Relaxed structures: K3RbGe2As4

A uniaxial stress strained K3RbGe2As4 along [100]. Positive strain is tensile. Indices refer to the conventional cell of the ordered crystal (Cm). The atoms and the rest of the lattice relaxed, so that the only stress is the imposed one.

K3RbGe2As4 (Cm), relaxed in r2SCAN:
{"group": "Cm", "cell": {"a": 15.263, "b": 6.579, "c": 7.112, "beta": 117.54}, "sites": [["As", "2a", 0.1003, 0, 0.2728], ["As", "2a", 0.1023, 0.5, 0.9343], ["As", "2a", 0.3944, 0, 0.0587], ["As", "2a", 0.4015, 0.5, 0.7267], ["Ge", "4b", 0.4998, 0.2499, 0.9995], ["K", "2a", 0.1421, 0, 0.8122], ["K", "2a", 0.3578, 0, 0.5245], ["K", "2a", 0.3579, 0.5, 0.1889], ["Rb", "2a", 0.1443, 0.5, 0.4829]]}

K3RbGe2As4 (Cm), -2% uniaxial strain along [100], relaxed in r2SCAN:
{"group": "Cm", "cell": {"a": 14.957, "b": 6.584, "c": 7.117, "beta": 116.61}, "sites": [["As", "2a", 0.1007, 0, 0.2698], ["As", "2a", 0.1035, 0.5, 0.9311], ["As", "2a", 0.3933, 0, 0.0625], ["As", "2a", 0.4012, 0.5, 0.7305], ["Ge", "4b", 0.4998, 0.2498, 0.9997], ["K", "2a", 0.1429, 0, 0.8077], ["K", "2a", 0.3568, 0.5, 0.1926], ["K", "2a", 0.3592, 0, 0.5283], ["Rb", "2a", 0.1427, 0.5, 0.4781]]}

K3RbGe2As4 (Cm), -2% uniaxial strain along [100], relaxed in PBEsol:
{"group": "Cm", "cell": {"a": 14.821, "b": 6.562, "c": 7.043, "beta": 116.55}, "sites": [["As", "2a", 0.1029, 0, 0.2723], ["As", "2a", 0.1055, 0.5, 0.9324], ["As", "2a", 0.3915, 0, 0.0609], ["As", "2a", 0.3989, 0.5, 0.7291], ["Ge", "4b", 0.5, 0.2497, 0], ["K", "2a", 0.142, 0, 0.806], ["K", "2a", 0.3576, 0.5, 0.1945], ["K", "2a", 0.3599, 0, 0.5282], ["Rb", "2a", 0.1418, 0.5, 0.4764]]}

K3RbGe2As4 (Cm), -1% uniaxial strain along [100], relaxed in r2SCAN:
{"group": "Cm", "cell": {"a": 15.11, "b": 6.582, "c": 7.114, "beta": 117.08}, "sites": [["As", "2a", 0.1005, 0, 0.2714], ["As", "2a", 0.1029, 0.5, 0.9328], ["As", "2a", 0.3938, 0, 0.0605], ["As", "2a", 0.4014, 0.5, 0.7285], ["Ge", "4b", 0.4998, 0.2498, 0.9996], ["K", "2a", 0.1425, 0, 0.8101], ["K", "2a", 0.3573, 0.5, 0.1906], ["K", "2a", 0.3585, 0, 0.5263], ["Rb", "2a", 0.1435, 0.5, 0.4806]]}

K3RbGe2As4 (Cm), -1% uniaxial strain along [100], relaxed in PBEsol:
{"group": "Cm", "cell": {"a": 14.972, "b": 6.559, "c": 7.039, "beta": 117.03}, "sites": [["As", "2a", 0.1027, 0, 0.274], ["As", "2a", 0.105, 0.5, 0.9343], ["As", "2a", 0.392, 0, 0.0587], ["As", "2a", 0.3991, 0.5, 0.7271], ["Ge", "4b", 0.4999, 0.2498, 0.9999], ["K", "2a", 0.1418, 0, 0.8086], ["K", "2a", 0.358, 0.5, 0.1924], ["K", "2a", 0.3591, 0, 0.5261], ["Rb", "2a", 0.1425, 0.5, 0.479]]}

K3RbGe2As4 (Cm), +1% uniaxial strain along [100], relaxed in r2SCAN:
{"group": "Cm", "cell": {"a": 15.305, "b": 6.576, "c": 7.11, "beta": 117.18}, "sites": [["As", "2a", 0.1001, 0, 0.926], ["As", "2a", 0.1016, 0.5, 0.2679], ["As", "2a", 0.3949, 0, 0.7327], ["As", "2a", 0.4016, 0.5, 0.0782], ["Ge", "4b", 0.4997, 0.2499, 0.0001], ["K", "2a", 0.1416, 0, 0.4692], ["K", "2a", 0.357, 0, 0.1912], ["K", "2a", 0.3586, 0.5, 0.5297], ["Rb", "2a", 0.1451, 0.5, 0.805]]}

K3RbGe2As4 (Cm), +1% uniaxial strain along [100], relaxed in PBEsol:
{"group": "Cm", "cell": {"a": 15.165, "b": 6.553, "c": 7.034, "beta": 117.13}, "sites": [["As", "2a", 0.1024, 0, 0.9278], ["As", "2a", 0.1038, 0.5, 0.2702], ["As", "2a", 0.393, 0, 0.731], ["As", "2a", 0.3992, 0.5, 0.0749], ["Ge", "4b", 0.4999, 0.2499, 0], ["K", "2a", 0.141, 0, 0.4691], ["K", "2a", 0.3577, 0, 0.1931], ["K", "2a", 0.3591, 0.5, 0.5294], ["Rb", "2a", 0.1441, 0.5, 0.8045]]}

K3RbGe2As4 (Cm), +2% uniaxial strain along [100], relaxed in r2SCAN:
{"group": "Cm", "cell": {"a": 15.302, "b": 6.573, "c": 7.108, "beta": 116.47}, "sites": [["As", "2a", 0.1, 0, 0.9245], ["As", "2a", 0.1009, 0.5, 0.2656], ["As", "2a", 0.3955, 0, 0.7351], ["As", "2a", 0.4016, 0.5, 0.0798], ["Ge", "4b", 0.4997, 0.2499, 0.0001], ["K", "2a", 0.141, 0, 0.4663], ["K", "2a", 0.3563, 0, 0.1912], ["K", "2a", 0.3594, 0.5, 0.5325], ["Rb", "2a", 0.1459, 0.5, 0.8047]]}

K3RbGe2As4 (Cm), +2% uniaxial strain along [100], relaxed in PBEsol:
{"group": "Cm", "cell": {"a": 15.161, "b": 6.549, "c": 7.031, "beta": 116.41}, "sites": [["As", "2a", 0.1024, 0, 0.9264], ["As", "2a", 0.1031, 0.5, 0.2678], ["As", "2a", 0.3936, 0, 0.7336], ["As", "2a", 0.3992, 0.5, 0.0764], ["Ge", "4b", 0.4998, 0.2499, 0], ["K", "2a", 0.1404, 0, 0.4663], ["K", "2a", 0.3569, 0, 0.1932], ["K", "2a", 0.3598, 0.5, 0.5321], ["Rb", "2a", 0.1449, 0.5, 0.8041]]}

K3RbGe2As4 (Cm), +2% uniaxial strain along [100], other dimensions held, relaxed in r2SCAN:
{"group": "Cm", "cell": {"a": 15.413, "b": 6.579, "c": 7.142, "beta": 116.9}, "sites": [["As", "2a", 0.0995, 0, 0.9261], ["As", "2a", 0.1007, 0.5, 0.2662], ["As", "2a", 0.3957, 0, 0.7348], ["As", "2a", 0.4019, 0.5, 0.0779], ["Ge", "4b", 0.4997, 0.2499, 0.0002], ["K", "2a", 0.1413, 0, 0.4669], ["K", "2a", 0.357, 0, 0.19], ["K", "2a", 0.3591, 0.5, 0.5319], ["Rb", "2a", 0.1453, 0.5, 0.8061]]}

K3RbGe2As4 (Cm), +2% uniaxial strain along [100], other dimensions held, relaxed in PBEsol:
{"group": "Cm", "cell": {"a": 15.274, "b": 6.556, "c": 7.067, "beta": 116.86}, "sites": [["As", "2a", 0.1019, 0, 0.928], ["As", "2a", 0.1029, 0.5, 0.2684], ["As", "2a", 0.3938, 0, 0.7332], ["As", "2a", 0.3995, 0.5, 0.0744], ["Ge", "4b", 0.4998, 0.2498, 0.0001], ["K", "2a", 0.1407, 0, 0.4671], ["K", "2a", 0.3575, 0, 0.1919], ["K", "2a", 0.3596, 0.5, 0.5313], ["Rb", "2a", 0.1444, 0.5, 0.8055]]}
